Relaxed structures: BaPtAuBi2

Films of BaPtAuBi2 were cut with (010) or (100) faces. Each has the bulk's composition, and bare surfaces. Indices refer to the conventional cell of the ordered crystal (P21/m). The in-plane lattice was held at the bulk's, and all atoms relaxed.

BaPtAuBi2 (P21/m), relaxed in PBEsol:
{"group": "P2_1/m", "cell": {"a": 4.982, "b": 4.887, "c": 10.98, "beta": 91.76}, "sites": [["Au", "2e", 0.1856, 0.25, 0.9997], ["Ba", "2e", 0.2324, 0.75, 0.2469], ["Bi", "2e", 0.2519, 0.25, 0.4985], ["Bi", "2e", 0.3037, 0.75, 0.8666], ["Pt", "2e", 0.2545, 0.75, 0.6196]]}

The (010) surface of BaPtAuBi2 (P21/m), 9.8 Å film, relaxed in r2SCAN:
20
Lattice="11.0388 0.0283 0 -0.1411 5.029 0 0 0 20.3223" pbc="T T F"
Bi 1.339 3.72 6.099
Bi 5.298 1.281 6.347
Au 0.052 1.172 6.643
Pt 3.99 3.77 6.713
Ba 8.241 3.795 6.653
Au -0.01 3.809 8.645
Ba 2.617 1.265 8.831
Pt 6.747 1.305 8.785
Bi 5.462 3.788 8.971
Bi 9.489 1.314 9.07
Bi 1.408 3.743 11.252
Bi 5.435 1.27 11.351
Pt 4.151 3.753 11.537
Ba 8.281 3.792 11.491
Au 10.907 1.248 11.677
Pt 6.908 1.288 13.609
Ba 2.656 1.262 13.67
Au 10.845 3.885 13.68
Bi 5.6 3.776 13.975
Bi 9.558 1.337 14.223

The (010) surface of BaPtAuBi2 (P21/m), 9.8 Å film, relaxed in PBEsol:
20
Lattice="10.9809 -0.0008 0 -0.1535 4.9799 0 0 0 20.3223" pbc="T T F"
Bi 1.347 3.676 6.111
Bi 5.284 1.255 6.388
Au 0.092 1.161 6.741
Pt 3.973 3.716 6.743
Ba 8.163 3.752 6.734
Au -0.05 3.781 8.609
Ba 2.624 1.243 8.837
Pt 6.754 1.28 8.798
Bi 5.429 3.737 9.004
Bi 9.474 1.286 9.143
Bi 1.353 3.693 11.18
Bi 5.398 1.242 11.318
Pt 4.074 3.699 11.524
Ba 8.204 3.736 11.485
Au 10.877 1.198 11.714
Ba 2.665 1.228 13.589
Pt 6.854 1.263 13.579
Au 10.736 3.819 13.581
Bi 5.543 3.724 13.935
Bi 9.481 1.303 14.212

The (100) surface of BaPtAuBi2 (P21/m), 10.0 Å film, relaxed in r2SCAN:
20
Lattice="4.9635 0 0 0 11.0388 0 0 0 21.0085" pbc="T T F"
Bi 1.241 1.232 6.387
Bi 3.723 5.141 6.658
Pt 1.241 3.877 7.03
Ba 1.241 8.121 6.981
Au 3.723 10.908 7.009
Au 1.241 10.903 8.933
Pt 3.723 6.574 9.117
Ba 3.723 2.445 9.154
Bi 1.241 5.331 9.304
Bi 3.723 9.307 9.447
Bi 1.241 1.27 11.562
Bi 3.723 5.246 11.705
Pt 1.241 4.003 11.891
Ba 1.241 8.132 11.855
Au 3.723 10.713 12.076
Ba 3.723 2.456 14.027
Pt 3.723 6.7 13.978
Au 1.241 10.707 14
Bi 1.241 5.436 14.35
Bi 3.723 9.345 14.622

The (100) surface of BaPtAuBi2 (P21/m), 10.0 Å film, relaxed in PBEsol:
20
Lattice="4.8871 0 0 0 10.9809 0 0 0 21.0085" pbc="T T F"
Bi 1.222 1.264 6.356
Bi 3.665 5.15 6.688
Pt 1.222 3.875 7.055
Ba 1.222 8.057 7.061
Au 3.665 10.921 7.121
Au 1.222 10.816 8.861
Pt 3.665 6.597 9.128
Ba 3.665 2.471 9.152
Bi 1.222 5.308 9.334
Bi 3.665 9.304 9.542
Bi 1.222 1.217 11.467
Bi 3.665 5.213 11.674
Pt 1.222 3.925 11.88
Ba 1.222 8.051 11.857
Au 3.665 10.686 12.147
Ba 3.665 2.465 13.947
Au 1.222 10.581 13.887
Pt 3.665 6.646 13.953
Bi 1.222 5.371 14.321
Bi 3.665 9.257 14.652
